Relaxed structures: Mo3Pd5

In Mo3Pd5, every Pd atom was replaced by Ni, Pt or Au. Each began in the structure of Mo3Pd5, and the atoms and the lattice relaxed within its symmetry.

Mo3Pd5 (Pmm2), relaxed in PBEsol:
{"group": "Pmm2", "cell": {"a": 3.856, "b": 5.481, "c": 5.592}, "sites": [["Mo", "1a", 0, 0, 0.997], ["Mo", "2h", 0.5, 0.2299, 0.2544], ["Pd", "1a", 0, 0, 0.5096], ["Pd", "1b", 0, 0.5, 0.0161], ["Pd", "1b", 0, 0.5, 0.5003], ["Pd", "2h", 0.5, 0.2475, 0.7609]]}

Mo3Pd5 (Pmm2), relaxed in HSE06:
{"group": "Pmm2", "cell": {"a": 3.805, "b": 5.573, "c": 5.687}, "sites": [["Mo", "1a", 0, 0, 0.0013], ["Mo", "2h", 0.5, 0.2172, 0.2504], ["Pd", "1a", 0, 0, 0.5132], ["Pd", "1b", 0, 0.5, 0.0181], ["Pd", "1b", 0, 0.5, 0.498], ["Pd", "2h", 0.5, 0.2477, 0.761]]}

Mo3Ni5 (Pmm2), relaxed in PBEsol:
{"group": "Pmm2", "cell": {"a": 3.529, "b": 5.221, "c": 5.313}, "sites": [["Mo", "1a", 0, 0, 0.9798], ["Mo", "2h", 0.5, 0.2519, 0.268], ["Ni", "1a", 0, 0, 0.5155], ["Ni", "1b", 0, 0.5, 0.5216], ["Ni", "1b", 0, 0.5, 0.9953], ["Ni", "2h", 0.5, 0.2532, 0.7527]]}

Mo3Ni5 (Pmm2), relaxed in HSE06:
{"group": "Pmm2", "cell": {"a": 3.452, "b": 5.287, "c": 5.382}, "sites": [["Mo", "1a", 0, 0, 0.982], ["Mo", "2h", 0.5, 0.2512, 0.2689], ["Ni", "1a", 0, 0, 0.5183], ["Ni", "1b", 0, 0.5, 0.5191], ["Ni", "1b", 0, 0.5, 0.9942], ["Ni", "2h", 0.5, 0.2519, 0.7511]]}

Mo3Pt5 (Pmm2), relaxed in PBEsol:
{"group": "Pmm2", "cell": {"a": 3.934, "b": 5.472, "c": 5.583}, "sites": [["Mo", "1a", 0, 0, 0.9905], ["Mo", "2h", 0.5, 0.2396, 0.2575], ["Pt", "1a", 0, 0, 0.4995], ["Pt", "1b", 0, 0.5, 0.0188], ["Pt", "1b", 0, 0.5, 0.4997], ["Pt", "2h", 0.5, 0.2463, 0.765]]}

Mo3Pt5 (Pmm2), relaxed in HSE06:
{"group": "Pmm2", "cell": {"a": 3.927, "b": 5.477, "c": 5.646}, "sites": [["Mo", "1a", 0, 0, 0.9846], ["Mo", "2h", 0.5, 0.2236, 0.2523], ["Pt", "1a", 0, 0, 0.5023], ["Pt", "1b", 0, 0.5, 0.0267], ["Pt", "1b", 0, 0.5, 0.5018], ["Pt", "2h", 0.5, 0.2471, 0.7668]]}

Mo3Au5 (Pmm2), relaxed in PBEsol:
{"group": "Pmm2", "cell": {"a": 3.76, "b": 5.918, "c": 5.905}, "sites": [["Au", "1a", 0, 0, 0.5192], ["Au", "1b", 0, 0.5, 0.0204], ["Au", "1b", 0, 0.5, 0.49], ["Au", "2h", 0.5, 0.2544, 0.7576], ["Mo", "1a", 0, 0, 0.0221], ["Mo", "2h", 0.5, 0.2159, 0.2433]]}

Mo3Au5 (Pmm2), relaxed in HSE06:
{"group": "Pmm2", "cell": {"a": 3.642, "b": 6.082, "c": 6.077}, "sites": [["Au", "1a", 0, 0, 0.5241], ["Au", "1b", 0, 0.5, 0.0242], ["Au", "1b", 0, 0.5, 0.4843], ["Au", "2h", 0.5, 0.2571, 0.7589], ["Mo", "1a", 0, 0, 0.0218], ["Mo", "2h", 0.5, 0.2075, 0.2407]]}

Mo3Au5 (Pmm2), held on the lattice of Mo3Pd5, relaxed in r2SCAN:
{"group": "Pmm2", "cell": {"a": 3.848, "b": 5.549, "c": 5.671}, "sites": [["Au", "1a", 0, 0, 0.5152], ["Au", "1b", 0, 0.5, 0.0147], ["Au", "1b", 0, 0.5, 0.4956], ["Au", "2h", 0.5, 0.2518, 0.7559], ["Mo", "1a", 0, 0, 0.0248], ["Mo", "2h", 0.5, 0.226, 0.2457]]}

Mo3Au5 (Pmm2), held on the lattice of Mo3Pd5, relaxed in PBEsol:
{"group": "Pmm2", "cell": {"a": 3.856, "b": 5.481, "c": 5.593}, "sites": [["Au", "1a", 0, 0, 0.5127], ["Au", "1b", 0, 0.5, 0.015], ["Au", "1b", 0, 0.5, 0.4977], ["Au", "2h", 0.5, 0.2512, 0.756], ["Mo", "1a", 0, 0, 0.0228], ["Mo", "2h", 0.5, 0.2296, 0.2468]]}

Mo3Au5 (Pmm2), held on the lattice of Mo3Pd5, relaxed in HSE06:
{"group": "Pmm2", "cell": {"a": 3.806, "b": 5.572, "c": 5.687}, "sites": [["Au", "1a", 0, 0, 0.5168], ["Au", "1b", 0, 0.5, 0.0142], ["Au", "1b", 0, 0.5, 0.4936], ["Au", "2h", 0.5, 0.2521, 0.7562], ["Mo", "1a", 0, 0, 0.0265], ["Mo", "2h", 0.5, 0.2225, 0.2451]]}
